Relaxed structures: In2Al4N3Sb3

Hydrostatic pressure was applied to In2Al4N3Sb3. The atoms and the lattice relaxed at each pressure.

In2Al4N3Sb3 (P3m1), unstable to distortion according to a learned potential, relaxed in r2SCAN+rVV10 (our DFT code):
{"group": "P3m1", "cell": {"a": 3.214, "c": 24.932}, "sites": [["Al", "1a", 0, 0, 0.4499], ["Al", "1a", 0, 0, 0.8793], ["Al", "1c", "2/3", "1/3", 0.3554], ["Al", "1c", "2/3", "1/3", 0.663], ["In", "1a", 0, 0, 0.243], ["In", "1c", "2/3", "1/3", 0.9929], ["N", "1a", 0, 0, 0.3387], ["N", "1a", 0, 0, 0.9519], ["N", "1c", "2/3", "1/3", 0.4339], ["Sb", "1a", 0, 0, 0.564], ["Sb", "1c", "2/3", "1/3", 0.1058], ["Sb", "1c", "2/3", "1/3", 0.7823]]}

In2Al4N3Sb3 (P3m1), unstable to distortion according to a learned potential, relaxed in rVV10 (VASP):
{"group": "P3m1", "cell": {"a": 3.312, "c": 25.114}, "sites": [["Al", "1a", 0, 0, 0.4475], ["Al", "1a", 0, 0, 0.8778], ["Al", "1c", "2/3", "1/3", 0.3548], ["Al", "1c", "2/3", "1/3", 0.6627], ["In", "1a", 0, 0, 0.2405], ["In", "1c", "2/3", "1/3", 0.9917], ["N", "1a", 0, 0, 0.34], ["N", "1a", 0, 0, 0.9501], ["N", "1c", "2/3", "1/3", 0.4337], ["Sb", "1a", 0, 0, 0.5635], ["Sb", "1c", "2/3", "1/3", 0.1056], ["Sb", "1c", "2/3", "1/3", 0.7921]]}

In2Al4N3Sb3 (P3m1), unstable to distortion according to a learned potential, relaxed in rVV10+SOC (our DFT code):
{"group": "P3m1", "cell": {"a": 3.284, "c": 25.288}, "sites": [["Al", "1a", 0, 0, 0.4474], ["Al", "1a", 0, 0, 0.8801], ["Al", "1c", "2/3", "1/3", 0.355], ["Al", "1c", "2/3", "1/3", 0.6617], ["In", "1a", 0, 0, 0.2409], ["In", "1c", "2/3", "1/3", 0.9934], ["N", "1a", 0, 0, 0.3405], ["N", "1a", 0, 0, 0.9521], ["N", "1c", "2/3", "1/3", 0.4338], ["Sb", "1a", 0, 0, 0.5633], ["Sb", "1c", "2/3", "1/3", 0.1068], ["Sb", "1c", "2/3", "1/3", 0.7851]]}

In2Al4N3Sb3 (P3m1), at 2 GPa, relaxed in r2SCAN+rVV10 (our DFT code):
{"group": "P3m1", "cell": {"a": 3.19, "c": 24.652}, "sites": [["Al", "1a", 0, 0, 0.4498], ["Al", "1a", 0, 0, 0.8795], ["Al", "1c", "2/3", "1/3", 0.3542], ["Al", "1c", "2/3", "1/3", 0.6633], ["In", "1a", 0, 0, 0.2412], ["In", "1c", "2/3", "1/3", 0.9945], ["N", "1a", 0, 0, 0.3372], ["N", "1a", 0, 0, 0.9528], ["N", "1c", "2/3", "1/3", 0.4334], ["Sb", "1a", 0, 0, 0.564], ["Sb", "1c", "2/3", "1/3", 0.1082], ["Sb", "1c", "2/3", "1/3", 0.7818]]}

In2Al4N3Sb3 (P3m1), at 2 GPa, relaxed in rVV10 (VASP):
{"group": "P3m1", "cell": {"a": 3.258, "c": 25.005}, "sites": [["Al", "1a", 0, 0, 0.4477], ["Al", "1a", 0, 0, 0.8802], ["Al", "1c", "2/3", "1/3", 0.3539], ["Al", "1c", "2/3", "1/3", 0.6624], ["In", "1a", 0, 0, 0.2394], ["In", "1c", "2/3", "1/3", 0.995], ["N", "1a", 0, 0, 0.3389], ["N", "1a", 0, 0, 0.9529], ["N", "1c", "2/3", "1/3", 0.4334], ["Sb", "1a", 0, 0, 0.5635], ["Sb", "1c", "2/3", "1/3", 0.1092], ["Sb", "1c", "2/3", "1/3", 0.7835]]}

In2Al4N3Sb3 (P3m1), at 2 GPa, relaxed in rVV10+SOC (our DFT code):
{"group": "P3m1", "cell": {"a": 3.255, "c": 24.955}, "sites": [["Al", "1a", 0, 0, 0.4479], ["Al", "1a", 0, 0, 0.8799], ["Al", "1c", "2/3", "1/3", 0.354], ["Al", "1c", "2/3", "1/3", 0.6624], ["In", "1a", 0, 0, 0.2394], ["In", "1c", "2/3", "1/3", 0.9948], ["N", "1a", 0, 0, 0.3389], ["N", "1a", 0, 0, 0.9526], ["N", "1c", "2/3", "1/3", 0.4336], ["Sb", "1a", 0, 0, 0.5636], ["Sb", "1c", "2/3", "1/3", 0.109], ["Sb", "1c", "2/3", "1/3", 0.7839]]}

In2Al4N3Sb3 (P3m1), at 4 GPa, relaxed in r2SCAN+rVV10 (our DFT code):
{"group": "P3m1", "cell": {"a": 3.17, "c": 24.415}, "sites": [["Al", "1a", 0, 0, 0.45], ["Al", "1a", 0, 0, 0.8793], ["Al", "1c", "2/3", "1/3", 0.3536], ["Al", "1c", "2/3", "1/3", 0.6636], ["In", "1a", 0, 0, 0.2401], ["In", "1c", "2/3", "1/3", 0.9954], ["N", "1a", 0, 0, 0.3363], ["N", "1a", 0, 0, 0.953], ["N", "1c", "2/3", "1/3", 0.4333], ["Sb", "1a", 0, 0, 0.5643], ["Sb", "1c", "2/3", "1/3", 0.1096], ["Sb", "1c", "2/3", "1/3", 0.7815]]}

In2Al4N3Sb3 (P3m1), at 4 GPa, relaxed in rVV10 (VASP):
{"group": "P3m1", "cell": {"a": 3.233, "c": 24.739}, "sites": [["Al", "1a", 0, 0, 0.4483], ["Al", "1a", 0, 0, 0.8798], ["Al", "1c", "2/3", "1/3", 0.3533], ["Al", "1c", "2/3", "1/3", 0.6629], ["In", "1a", 0, 0, 0.2385], ["In", "1c", "2/3", "1/3", 0.9958], ["N", "1a", 0, 0, 0.3377], ["N", "1a", 0, 0, 0.9531], ["N", "1c", "2/3", "1/3", 0.4333], ["Sb", "1a", 0, 0, 0.5638], ["Sb", "1c", "2/3", "1/3", 0.1107], ["Sb", "1c", "2/3", "1/3", 0.7827]]}

In2Al4N3Sb3 (P3m1), at 4 GPa, relaxed in rVV10+SOC (our DFT code):
{"group": "P3m1", "cell": {"a": 3.229, "c": 24.699}, "sites": [["Al", "1a", 0, 0, 0.4484], ["Al", "1a", 0, 0, 0.8797], ["Al", "1c", "2/3", "1/3", 0.3533], ["Al", "1c", "2/3", "1/3", 0.6629], ["In", "1a", 0, 0, 0.2385], ["In", "1c", "2/3", "1/3", 0.9958], ["N", "1a", 0, 0, 0.3377], ["N", "1a", 0, 0, 0.9529], ["N", "1c", "2/3", "1/3", 0.4334], ["Sb", "1a", 0, 0, 0.5638], ["Sb", "1c", "2/3", "1/3", 0.1106], ["Sb", "1c", "2/3", "1/3", 0.783]]}

In2Al4N3Sb3 (P3m1), at 6 GPa, relaxed in r2SCAN+rVV10 (our DFT code):
{"group": "P3m1", "cell": {"a": 3.151, "c": 24.221}, "sites": [["Al", "1a", 0, 0, 0.4502], ["Al", "1a", 0, 0, 0.879], ["Al", "1c", "2/3", "1/3", 0.3532], ["Al", "1c", "2/3", "1/3", 0.6638], ["In", "1a", 0, 0, 0.2393], ["In", "1c", "2/3", "1/3", 0.9961], ["N", "1a", 0, 0, 0.3356], ["N", "1a", 0, 0, 0.9531], ["N", "1c", "2/3", "1/3", 0.4332], ["Sb", "1a", 0, 0, 0.5645], ["Sb", "1c", "2/3", "1/3", 0.1107], ["Sb", "1c", "2/3", "1/3", 0.7812]]}

In2Al4N3Sb3 (P3m1), at 6 GPa, relaxed in rVV10 (VASP):
{"group": "P3m1", "cell": {"a": 3.212, "c": 24.491}, "sites": [["Al", "1a", 0, 0, 0.449], ["Al", "1a", 0, 0, 0.8791], ["Al", "1c", "2/3", "1/3", 0.353], ["Al", "1c", "2/3", "1/3", 0.6633], ["In", "1a", 0, 0, 0.2378], ["In", "1c", "2/3", "1/3", 0.9963], ["N", "1a", 0, 0, 0.3368], ["N", "1a", 0, 0, 0.9528], ["N", "1c", "2/3", "1/3", 0.4335], ["Sb", "1a", 0, 0, 0.5643], ["Sb", "1c", "2/3", "1/3", 0.1116], ["Sb", "1c", "2/3", "1/3", 0.7825]]}

In2Al4N3Sb3 (P3m1), at 6 GPa, relaxed in rVV10+SOC (our DFT code):
{"group": "P3m1", "cell": {"a": 3.206, "c": 24.477}, "sites": [["Al", "1a", 0, 0, 0.449], ["Al", "1a", 0, 0, 0.8793], ["Al", "1c", "2/3", "1/3", 0.3529], ["Al", "1c", "2/3", "1/3", 0.6632], ["In", "1a", 0, 0, 0.2378], ["In", "1c", "2/3", "1/3", 0.9964], ["N", "1a", 0, 0, 0.3368], ["N", "1a", 0, 0, 0.9529], ["N", "1c", "2/3", "1/3", 0.4334], ["Sb", "1a", 0, 0, 0.5641], ["Sb", "1c", "2/3", "1/3", 0.1116], ["Sb", "1c", "2/3", "1/3", 0.7823]]}
